MnPtCo6 (P4/mmm)

This crystal was derived from MnPtNi6 (P4/mmm; itself made from MnNi3 by substitution) by replacing Ni by Co.

Method
The geometry is from PBEsol (VASP, 500 eV cutoff) under symmetry constraints. Single-point runs followed with r2SCAN (VASP). Values from the machine-learned potential MACE-MPA-0 follow a separate relaxation.

Computing times, on virtual CPUs of a shared server
Method | k-points | One run
PBEsol (VASP) | 7×7×10 | 3 min on 8 CPUs
r2SCAN (VASP) | 7×7×10 | 15 min on 8 CPUs
MACE-MPA-0 | n/a | under 1 s on 1 CPU
One run is the wall time to compute the 8-atom cell from scratch, at fixed geometry with those k-points, plus any analysis of its bands, orbitals and charges, which differs between methods.

The density of states is a broadened average over interpolated bands, and can be 20% or more from the value at the Fermi level itself. The formation energy's elemental references include antiferromagnetic fcc Mn. Bulk MnPtCo6 was computed with parallel spins. At its relaxed geometry under PBEsol, one antiparallel start ends about 35 meV per magnetic atom lower, so the moment, gap and stability given are not the ground state's.

Structure
data_MnPtCo6
_symmetry_space_group_name_H-M 'P4/mmm'
_symmetry_Int_Tables_number 123
_cell_length_a 5.028
_cell_length_b 5.028
_cell_length_c 3.524
_cell_angle_alpha 90
_cell_angle_beta 90
_cell_angle_gamma 90
loop_
_atom_site_label
_atom_site_fract_x
_atom_site_fract_y
_atom_site_fract_z
Mn1 0.5 0.5 0
Co1 0.2571 0.2571 0.5
Co2 0 0.5 0
Pt1 0 0 0

Stability
At 0 K, MACE-MPA-0 finds no imaginary vibration in a supercell of 64 atoms. In PBEsol it is unstable against its elements.

Properties
Property | PBEsol | MACE-MPA-0 | r2SCAN
Formation energy (eV/atom) | 0.049 | 0.000 | n/a
Spin moment per atom (μB) | 1.45 | n/a | 1.87
Volume per atom (Å³) | 11.14 | 11.80 | n/a
Bulk modulus (GPa) | n/a | 169 | n/a
Density of states at E_F (states/eV per atom) | 1.53 | n/a | 0.68

It has no band gap in PBEsol, and the states at the Fermi level are mainly Co d.